Computed properties of Sn2SbI (P4/mmm)

Sn2SbI was derived from Pb2AsCl (Pmm2; itself made from PbS by substitution) by replacing As by Sb, then replacing Cl by I, then replacing Pb by Sn.

VASP relaxed the cell in PBE, with PBE PAW potentials (Sn_d, Sb, I), a 450 eV cutoff, Gaussian smearing of 0.1 eV. A copy was also relaxed with the machine-learned potential PET-MAD-S 1.6.

Computing times, on virtual CPUs of a shared server
Method | k-points | One run
PBE (VASP) | 8×6×8 | 55 s on 1 CPU
PET-MAD-S 1.6 | n/a | under 1 s on 1 CPU
One run is the wall time to compute the 4-atom cell from scratch, at fixed geometry with those k-points, plus any analysis of its bands, orbitals and charges, which differs between methods.

A machine-learned potential finds that this structure, once disturbed, distorts and gains at least 56 meV per atom. The formation energy's elemental references include the I2 molecule.

The crystal is tetragonal, P4/mmm (No. 123), with a = 4.596 Å, c = 6.380 Å. Its sites are I 1b (0, 0, 1/2); Sb 1c (1/2, 1/2, 0); Sn 1a (0, 0, 0), 1d (1/2, 1/2, 1/2).

Property | PBE | PET-MAD-S 1.6
Formation energy (eV/atom) | −0.050 | 0.006
Volume per atom (Å³) | 33.70 | 33.02
Bulk modulus (GPa) | n/a | 36
Highest TO phonon at Γ (cm⁻¹) | n/a | 118

It has no band gap in PBE.

At 0 K, local-orbital PBE in the program CP2K finds it unstable, with imaginary vibration at the zone centre (down to 69i cm⁻¹).